Relaxed structures: Ni10Zn3Si3

Biaxial strain was applied to Ni10Zn3Si3 in the (010) plane. Positive strain is tensile. Indices refer to the conventional cell of the ordered crystal (Amm2). The atoms and the rest of the lattice relaxed, so that the only stress is the imposed one.

Ni10Zn3Si3 (Amm2), -0.75% biaxial strain in the (010) plane, relaxed in PBEsol (VASP):
{"group": "Amm2", "cell": {"a": 7.309, "b": 6.433, "c": 7.407}, "sites": [["Ni", "4c", 0.2547, 0, 0.0023], ["Ni", "4d", 0, 0.2161, 0.4997], ["Ni", "4e", 0.5, 0.2087, 0.5028], ["Ni", "8f", 0.2575, 0.2382, 0.748], ["Si", "2b", 0.5, 0, 0.7952], ["Si", "4c", 0.2469, 0, 0.4903], ["Zn", "2a", 0, 0, 0.22], ["Zn", "2a", 0, 0, 0.7812], ["Zn", "2b", 0.5, 0, 0.2213]]}

Ni10Zn3Si3 (Amm2), +0.75% biaxial strain in the (010) plane, relaxed in PBEsol (VASP):
{"group": "Amm2", "cell": {"a": 7.42, "b": 6.29, "c": 7.519}, "sites": [["Ni", "4c", 0.2538, 0, 0.0038], ["Ni", "4d", 0, 0.2147, 0.5007], ["Ni", "4e", 0.5, 0.2088, 0.5022], ["Ni", "8f", 0.2586, 0.2351, 0.7472], ["Si", "2b", 0.5, 0, 0.7977], ["Si", "4c", 0.2472, 0, 0.488], ["Zn", "2a", 0, 0, 0.2211], ["Zn", "2a", 0, 0, 0.7822], ["Zn", "2b", 0.5, 0, 0.221]]}

Ni10Zn3Si3 (Amm2), +1.5% biaxial strain in the (010) plane, relaxed in PBEsol (VASP):
{"group": "Amm2", "cell": {"a": 7.475, "b": 6.219, "c": 7.575}, "sites": [["Ni", "4c", 0.2535, 0, 0.0043], ["Ni", "4d", 0, 0.2145, 0.5012], ["Ni", "4e", 0.5, 0.209, 0.5021], ["Ni", "8f", 0.2592, 0.2338, 0.7467], ["Si", "2b", 0.5, 0, 0.7984], ["Si", "4c", 0.2473, 0, 0.4872], ["Zn", "2a", 0, 0, 0.2218], ["Zn", "2a", 0, 0, 0.7824], ["Zn", "2b", 0.5, 0, 0.2211]]}

Ni10Zn3Si3 (Amm2), +1.5% biaxial strain in the (010) plane, other dimensions held, relaxed in PBEsol (VASP):
{"group": "Amm2", "cell": {"a": 7.475, "b": 6.361, "c": 7.575}, "sites": [["Ni", "4c", 0.254, 0, 0.0039], ["Ni", "4d", 0, 0.2131, 0.5006], ["Ni", "4e", 0.5, 0.2079, 0.5019], ["Ni", "8f", 0.2594, 0.2342, 0.747], ["Si", "2b", 0.5, 0, 0.7999], ["Si", "4c", 0.2474, 0, 0.4877], ["Zn", "2a", 0, 0, 0.2199], ["Zn", "2a", 0, 0, 0.7836], ["Zn", "2b", 0.5, 0, 0.2202]]}
